Computed properties of LaIrNi (P-6m2)

The starting structure is a calculated one from the Alexandria database (agm002113193).

Our DFT code relaxed the cell in r2SCAN, with our DFT code's soft PAW datasets, plane waves to 500 eV, Gaussian smearing of 0.1 eV. A copy was also relaxed with PBEsol (our DFT code).

Computing times, on virtual CPUs of a shared AMD EPYC server
Method | k-points | One run
r2SCAN (our DFT code) | 10×10×9 | 22 s on 1 CPU
PBEsol (our DFT code) | 10×10×9 | 20 s on 1 CPU
rSCAN (Quantum ESPRESSO) | 10×10×9 | not given
HSE06 (our DFT code) | 8×8×7 | 42 s on 2 CPUs
One run is the wall time to compute the 3-atom cell from scratch, at fixed geometry with those k-points, plus any analysis of its bands, orbitals and charges, which differs between methods.

The properties listed below are for a state with no moment on Ni. The plasma energy is the unscreened one, from the bands' slopes on the Fermi surface, which was sampled on a fine grid of its own, and not on the k-mesh. It is not the plasmon's energy, which is shifted by transitions between bands. Among metals that have been measured, Drude fits to optical data mostly come within 10% of such values for simple and noble metals. They are up to about 40% lower for transition metals and their compounds, and lower still for strongly correlated ones. The mean over directions is a root mean square. Spin-orbit coupling can matter with Ir: in tests on metals with 5d elements, it lowered the plasma energy by 5% typically and 17% at most. The product ρλ of resistivity and mean free path follows from the Fermi surface alone, which was sampled on a fine grid of its own, and not on the k-mesh. It assumes one mean free path λ for all electrons, and gives neither ρ nor λ by itself. The smaller it is, the less resistivity a thin film's or wire's surfaces add. As a guide to real films it is rough: among metals that have been measured, fits to resistivity against thickness match it for some, and are larger for most, at times tenfold. The mean over directions is a harmonic one. Spin-orbit coupling can matter with Ir: in tests on W and Pt, it raised ρλ by 10 to 25%.

The crystal is hexagonal (P-6m2). Its primitive cell in extended XYZ format, in Å:
3
Lattice="4.148 0 0 -2.074 3.5923 0 0 0 4.1128" pbc="T T T"
Ni 0 2.395 2.056
La 0 0 0
Ir 2.074 1.197 2.056

Property | Method and value
Formation energy (eV/atom) | r2SCAN gives −0.540, PBEsol gives −0.435
Volume per atom (Å³) | r2SCAN gives 20.43, PBEsol gives 19.82
Drude plasma energy (mean over directions), in eV | r2SCAN gives 1.75, PBEsol gives 1.67
Resistivity times mean free path, ρλ (mean over directions), in 10⁻¹⁶ Ω m² | r2SCAN gives 50.6, PBEsol gives 52.9

It has no band gap in r2SCAN, and the states at the Fermi level are mainly Ni d and Ir d. It has none in HSE06 either. GAM in the program VASP disagrees on the formation energy, giving −0.145 eV/atom. BLYP in the program VASP disagrees on the formation energy, giving −0.746 eV/atom.

At 0 K, r2SCAN finds no imaginary vibration in a supercell of 144 atoms.